Orthorhombic Ba2CdSb2 from first principles

The starting structure is a calculated one, made by putting other elements into a structure from the Materials Project or the Crystallography Open Database and relaxing it with the learned potential PET-OMat.

Structure relaxed by HSE06 in our DFT code. Also run on that structure: r2SCAN+SOC (our DFT code). Relaxed separately: r2SCAN (our DFT code).

Computing times, on virtual CPUs of a shared AMD EPYC server
Method | k-points | One run
HSE06 (our DFT code) | 5×3×5 | 68 s on 6 CPUs
HSE06 (VASP) | 3×2×3 | not given
r2SCAN (our DFT code) | 5×3×5 | 2.1 min on 1 CPU
r2SCAN+SOC (our DFT code) | 5×3×5 | 2.4 min on 2 CPUs
HSEsol (VASP) | 3×2×3 | not given
One run is the wall time to compute the 10-atom cell from scratch, at fixed geometry with those k-points, plus any analysis of its bands, orbitals and charges, which differs between methods. Semilocal runs correct the energies, forces and stresses of HSE06 (VASP) for a coarse k-mesh, and a single run's time leaves them out.

data_Ba2CdSb2
_symmetry_space_group_name_H-M 'Cmc21'
_symmetry_Int_Tables_number 36
_cell_length_a 4.907
_cell_length_b 18.397
_cell_length_c 8.503
_cell_angle_alpha 90
_cell_angle_beta 90
_cell_angle_gamma 90
loop_
_atom_site_label
_atom_site_fract_x
_atom_site_fract_y
_atom_site_fract_z
Cd1 0 0.5911 0.3479
Sb1 0 0.1687 0.2691
Sb2 0 0.4369 0.2038
Ba1 0 0.0327 0.9987
Ba2 0 0.2058 0.6652

Band gap (eV): HSE06 gives 1.03, r2SCAN gives 0.81, r2SCAN+SOC gives 0.70
Formation energy (eV/atom): HSE06 gives −1.042, r2SCAN gives −1.084
Volume per atom (Å³): HSE06 gives 38.38, r2SCAN gives 38.54
Harmonic-mean electron mass (m_e): r2SCAN gives 0.199, r2SCAN+SOC gives 0.197
Harmonic-mean hole mass (m_e): r2SCAN gives 0.28, r2SCAN+SOC gives 0.24

In HSE06 the gap is direct; the valence edge is mainly Sb p; the conduction edge is mainly Sb s and Cd s. Local-orbital LDA in the program PySCF disagrees on the band gap, giving 0.36 eV. OFR2 in the program VASP has no result, as it failed a test of convergence.

At 0 K, PBEsol in our DFT code finds no imaginary vibration at the zone centre.